Relaxed structures: TiAl3

In TiAl3, one Ti atom in 9 was replaced by V, Mn or Ta. All runs used one cell of 36 atoms, in which the atoms and the lattice relaxed.

TiAl3 (I4/mmm), relaxed in PBEsol:
{"group": "I4/mmm", "cell": {"a": 3.813, "c": 8.566}, "sites": [["Al", "2b", 0, 0, 0.5], ["Al", "4d", 0, 0.5, 0.25], ["Ti", "2a", 0, 0, 0]]}

V substituting for Ti in TiAl3 (I4/mmm), 1 in 9, relaxed in PBEsol:
{"group": "I4/mmm", "cell": {"a": 11.414, "c": 8.531}, "sites": [["Al", "2b", 0, 0, 0.5], ["Al", "4d", 0, 0.5, 0.25], ["Al", "8h", 0.1647, 0.1647, 0], ["Al", "8j", 0, 0.3332, 0.5], ["Al", "16k", 0.1667, 0.3333, 0.25], ["Al", "16n", 0, 0.1657, 0.2495], ["Ti", "8h", 0.1671, 0.1671, 0.5], ["Ti", "8i", 0, 0.3338, 0], ["V", "2a", 0, 0, 0]]}

Mn substituting for Ti in TiAl3 (I4/mmm), 1 in 9, spin-polarized, relaxed in PBEsol:
{"group": "I4/mmm", "cell": {"a": 11.427, "c": 8.48}, "sites": [["Al", "2b", 0, 0, 0.5], ["Al", "4d", 0, 0.5, 0.25], ["Al", "8h", 0.1633, 0.1633, 0], ["Al", "8j", 0, 0.333, 0.5], ["Al", "16k", 0.1669, 0.3331, 0.25], ["Al", "16n", 0, 0.1662, 0.2493], ["Mn", "2a", 0, 0, 0], ["Ti", "8h", 0.1667, 0.1667, 0.5], ["Ti", "8i", 0, 0.3347, 0]]}

Ta substituting for Ti in TiAl3 (I4/mmm), 1 in 9, relaxed in PBEsol:
{"group": "I4/mmm", "cell": {"a": 11.441, "c": 8.565}, "sites": [["Al", "2b", 0, 0, 0.5], ["Al", "4d", 0, 0.5, 0.25], ["Al", "8h", 0.1678, 0.1678, 0], ["Al", "8j", 0, 0.3336, 0.5], ["Al", "16k", 0.1666, 0.3334, 0.25], ["Al", "16n", 0, 0.1666, 0.251], ["Ta", "2a", 0, 0, 0], ["Ti", "8h", 0.1667, 0.1667, 0.5], ["Ti", "8i", 0, 0.3334, 0]]}
